Relaxed structures: WMoC

Films of WMoC with (11-20) faces were cut to different thicknesses. Each has the bulk's composition, and bare surfaces. The in-plane lattice was held at the bulk's, and all atoms relaxed.

The (11-20) surface of WMoC (P3m1), 4.6 Å film, relaxed in PBEsol (GPAW):
9
Lattice="4.6349 0 0 0 5.2483 0 0 0 16.0374" pbc="T T F"
C 2.344 2.625 6.409
Mo 1.122 4.236 6.667
W 3.519 1.004 6.753
Mo 1.103 1.777 8.019
W 3.54 3.515 8.019
C 2.244 5.219 8.019
W 3.519 1.004 9.284
Mo 1.122 4.236 9.37
C 2.344 2.625 9.628
